Relaxed structures: SnGeO4

In SnGeO4, a fraction x of the Sn atoms was replaced by Hf. Every composition used one cell of 12 atoms with 2 of these sites, and the atoms and the lattice relaxed.

SnGeO4 (I-4m2), relaxed in PBE (VASP):
{"group": "I-4m2", "cell": {"a": 3.921, "c": 9.816}, "sites": [["Ge", "2d", 0, 0.5, 0.75], ["O", "4e", 0, 0, 0.2142], ["O", "4f", 0, 0.5, 0.5582], ["Sn", "2a", 0, 0, 0]]}

HfGeO4 (F222), relaxed in PBE (VASP):
{"group": "F222", "cell": {"a": 5.446, "b": 5.448, "c": 10.204}, "sites": [["Ge", "4d", 0.25, 0.25, 0.75], ["Hf", "4a", 0, 0, 0], ["O", "8g", 0, 0, 0.211], ["O", "8h", 0.25, 0.25, 0.5626]]}
